Monoclinic SrRh2SiGe from first principles

SrRh2SiGe was derived from SrRh2SiGe (I4mm) by rearranging the Si and Ge atoms into a pattern of space group Cm.

r2SCAN: meta-GGA DFT (our DFT code), gave the structure
HSE06: hybrid DFT (our DFT code), at the r2SCAN geometry
PBEsol: plane-wave DFT (our DFT code), relaxed for itself

Computing times, on virtual CPUs of a shared AMD EPYC server
Method | k-points | One run
r2SCAN (our DFT code) | 6×6×6 | 3.6 min on 2 CPUs
r2SCAN (VASP) | 6×6×6 | not given
PBEsol (our DFT code) | 6×6×6 | 3.4 min on 1 CPU
r2SCAN (our DFT code, second run) | 6×6×6 | 2.1 min on 2 CPUs
HSE06 (our DFT code) | 6×6×6 | 2.7 min on 16 CPUs
One run is the wall time to compute the 15-atom cell from scratch, at fixed geometry with those k-points, plus any analysis of its bands, orbitals and charges, which differs between methods.

HSE06 tends to make a metal's bands too wide and its moments too large, so a GGA is often nearer to measurement. The density of states is a broadened average over interpolated bands, and can be 20% or more from the value at the Fermi level itself. The k-mesh alone can make changes of about 3% in the density of states, so its trend here is hardly resolved.

The crystal is monoclinic (Cm). Its primitive cell in POSCAR format:
SrRh2SiGe
1.0
-4.1504 -4.1504 0
2.0751 2.0753 5.3813
-4.1565 8.3069 0.0002
Si Ge Sr Rh
3 3 3 6
Direct
0.6399 0.2804 0.9995
0.9751 0.2837 0.6665
0.3574 0.7148 0.9999
0.2971 0.2601 0.3341
0.0344 0.7353 0.3336
0.7051 0.7438 0.6663
0.9992 0.9998 0.9986
0.3354 0.0003 0.6704
0.6654 0.9999 0.331
0.0805 0.4978 0.1633
0.4145 0.4967 0.8344
0.7505 0.4964 0.5023
0.5806 0.4978 0.1633
0.9166 0.4967 0.8344
0.2483 0.4964 0.5023

Formation energy (eV/atom): r2SCAN gives −0.920, PBEsol gives −0.884
Volume per atom (Å³): r2SCAN gives 18.56, PBEsol gives 18.01
Density of states within 0.4 eV of E_F (states/eV per atom): r2SCAN gives 0.32, HSE06 gives 0.23, PBEsol gives 0.35

It has no band gap in r2SCAN. It has none in HSE06 either.

At 0 K, the machine-learned potential MACE-MPA-0 finds no imaginary vibration in a supercell of 60 atoms. In r2SCAN another ordering, of space group Fmm2, lies 3 meV/atom lower.